Relaxed structures: Rh3In

Films of Rh3In with (100) faces were cut to different thicknesses. Each has the bulk's composition, and bare surfaces. The in-plane lattice was held at the bulk's, and all atoms relaxed.

Rh3In (I4/mmm), relaxed in r2SCAN:
{"group": "I4/mmm", "cell": {"a": 3.955, "c": 7.703}, "sites": [["In", "2b", 0, 0, 0.5], ["Rh", "2a", 0, 0, 0], ["Rh", "4d", 0, 0.5, 0.25]]}

Rh3In (I4/mmm), relaxed in PBEsol:
{"group": "I4/mmm", "cell": {"a": 3.93, "c": 7.676}, "sites": [["In", "2b", 0, 0, 0.5], ["Rh", "2a", 0, 0, 0], ["Rh", "4d", 0, 0.5, 0.25]]}

Rh3In (I4/mmm), relaxed in r2SCAN+SOC:
{"group": "I4/mmm", "cell": {"a": 3.956, "c": 7.702}, "sites": [["In", "2b", 0, 0, 0.5], ["Rh", "2a", 0, 0, 0], ["Rh", "4d", 0, 0.5, 0.25]]}

The (100) surface of Rh3In (I4/mmm), 3.9 Å film, relaxed in r2SCAN:
8
Lattice="7.7027 0 0 0 3.9554 0 0 0 14.9651" pbc="T T F"
In 0 1.978 6.094
Rh 2.159 0 6.657
Rh 5.544 0 6.657
Rh 3.851 1.978 6.893
Rh 0 0 8.072
Rh 1.692 1.978 8.308
Rh 6.01 1.978 8.308
In 3.851 0 8.872

The (100) surface of Rh3In (I4/mmm), 3.9 Å film, relaxed in PBEsol:
8
Lattice="7.676 0 0 0 3.9303 0 0 0 14.9651" pbc="T T F"
In 0 1.965 6.091
Rh 2.158 0 6.659
Rh 5.518 0 6.659
Rh 3.838 1.965 6.901
Rh 0 0 8.065
Rh 1.68 1.965 8.306
Rh 5.996 1.965 8.306
In 3.838 0 8.875

The (100) surface of Rh3In (I4/mmm), 3.9 Å film, relaxed in r2SCAN+SOC:
8
Lattice="7.7019 0 0 0 3.9562 0 0 0 14.9651" pbc="T T F"
In 0 1.978 6.098
Rh 2.156 0 6.656
Rh 5.546 0 6.656
Rh 3.851 1.978 6.889
Rh 0 0 8.076
Rh 1.695 1.978 8.309
Rh 6.007 1.978 8.309
In 3.851 0 8.867

The (100) surface of Rh3In (I4/mmm), 5.9 Å film, relaxed in r2SCAN:
12
Lattice="7.7027 0 0 0 3.9554 0 0 0 16.9302" pbc="T T F"
In 0 1.978 6.258
Rh 1.926 0 6.613
Rh 5.777 0 6.613
Rh 3.851 1.978 6.68
Rh 0 0 8.465
In 3.851 0 8.465
Rh 1.819 1.978 8.465
Rh 5.884 1.978 8.465
Rh 1.926 0 10.317
Rh 5.777 0 10.317
Rh 3.851 1.978 10.25
In 0 1.978 10.672

The (100) surface of Rh3In (I4/mmm), 5.9 Å film, relaxed in PBEsol:
12
Lattice="7.676 0 0 0 3.9303 0 0 0 16.9302" pbc="T T F"
In 0 1.965 6.265
Rh 1.925 0 6.623
Rh 5.751 0 6.623
Rh 3.838 1.965 6.686
Rh 0 0 8.465
In 3.838 0 8.465
Rh 1.812 1.965 8.465
Rh 5.864 1.965 8.465
Rh 3.838 1.965 10.244
Rh 1.925 0 10.307
Rh 5.751 0 10.307
In 0 1.965 10.665

The (100) surface of Rh3In (I4/mmm), 5.9 Å film, relaxed in r2SCAN+SOC:
12
Lattice="7.7019 0 0 0 3.9562 0 0 0 16.9302" pbc="T T F"
In 0 1.978 6.26
Rh 1.926 0 6.612
Rh 5.776 0 6.612
Rh 3.851 1.978 6.678
Rh 0 0 8.465
In 3.851 0 8.465
Rh 1.82 1.978 8.465
Rh 5.882 1.978 8.465
Rh 1.926 0 10.318
Rh 5.776 0 10.318
Rh 3.851 1.978 10.252
In 0 1.978 10.671

The (100) surface of Rh3In (I4/mmm), 7.9 Å film, relaxed in r2SCAN:
16
Lattice="7.7027 0 0 0 3.9554 0 0 0 18.8953" pbc="T T F"
In 0 1.978 6.279
Rh 1.995 0 6.608
Rh 5.708 0 6.608
Rh 3.851 1.978 6.63
Rh 0 0 8.382
Rh 1.904 1.978 8.41
Rh 5.798 1.978 8.41
In 3.851 0 8.557
In 0 1.978 10.339
Rh 1.947 0 10.485
Rh 5.756 0 10.485
Rh 3.851 1.978 10.513
Rh 0 0 12.265
Rh 1.856 1.978 12.287
Rh 5.846 1.978 12.287
In 3.851 0 12.617

The (100) surface of Rh3In (I4/mmm), 7.9 Å film, relaxed in PBEsol:
16
Lattice="7.676 0 0 0 3.9303 0 0 0 18.8953" pbc="T T F"
In 0 1.965 6.29
Rh 1.995 0 6.625
Rh 5.681 0 6.625
Rh 3.838 1.965 6.643
Rh 0 0 8.386
Rh 1.898 1.965 8.415
Rh 5.778 1.965 8.415
In 3.838 0 8.568
In 0 1.965 10.328
Rh 1.94 0 10.48
Rh 5.736 0 10.48
Rh 3.838 1.965 10.509
Rh 0 0 12.253
Rh 1.843 1.965 12.27
Rh 5.833 1.965 12.27
In 3.838 0 12.605

The (100) surface of Rh3In (I4/mmm), 7.9 Å film, relaxed in r2SCAN+SOC:
16
Lattice="7.7019 0 0 0 3.9562 0 0 0 18.8953" pbc="T T F"
In 0 1.978 6.281
Rh 1.994 0 6.607
Rh 5.708 0 6.607
Rh 3.851 1.978 6.629
Rh 0 0 8.383
Rh 1.905 1.978 8.41
Rh 5.797 1.978 8.41
In 3.851 0 8.556
In 0 1.978 10.34
Rh 1.946 0 10.485
Rh 5.756 0 10.485
Rh 3.851 1.978 10.513
Rh 0 0 12.266
Rh 1.857 1.978 12.289
Rh 5.845 1.978 12.289
In 3.851 0 12.614
